PtPI (P3m1)

PtPI was derived from PtPCl (P3m1; itself made from PtSe2 by substitution) by replacing Cl by I.

VASP relaxed the cell in PBE+D3(BJ), with PBE PAW potentials (P, I, Pt), a 520 eV cutoff, Gaussian smearing of 0.1 eV.

Computing times, on virtual CPUs of a shared server
Method | k-points | One run
PBE+D3(BJ) (VASP) | 13×13×7 | not given
r2SCAN (Quantum ESPRESSO) | 13×13×7 | 5.6 min on 4 CPUs
One run is the wall time to compute the 3-atom cell from scratch, at fixed geometry with those k-points, plus any analysis of its bands, orbitals and charges, which differs between methods.

The density of states is a broadened average over interpolated bands, and can be 20% or more from the value at the Fermi level itself. The formation energy's elemental references include the I2 molecule and orthorhombic P. The Fermi velocity is from interpolated bands, which at times puts it 10 to 20% too low.

Formation energy (eV/atom): PBE+D3(BJ) gives −0.214
Volume per atom (Å³): PBE+D3(BJ) gives 21.06
Bulk modulus (GPa): PBE+D3(BJ) gives 69
Density of states at E_F (states/eV per atom): PBE+D3(BJ) gives 0.42
Shear modulus (GPa): PBE+D3(BJ) gives 28
Highest phonon at Γ (cm⁻¹): PBE+D3(BJ) gives 304
Mean Fermi velocity (10⁵ m/s): PBE+D3(BJ) gives 5.6

It has no band gap in PBE+D3(BJ).

At 0 K, PBE+D3(BJ) finds no imaginary vibration at the zone centre.

{"space_group": "P3m1 (No. 156)", "abc_angstrom": [3.733, 3.733, 5.234], "angles": [90, 90, 120], "sites": [["P", "1a", 0, 0, 0.7466], ["I", "1c", 0.6667, 0.3333, 0.2996], ["Pt", "1b", 0.3333, 0.6667, 0.9538]]}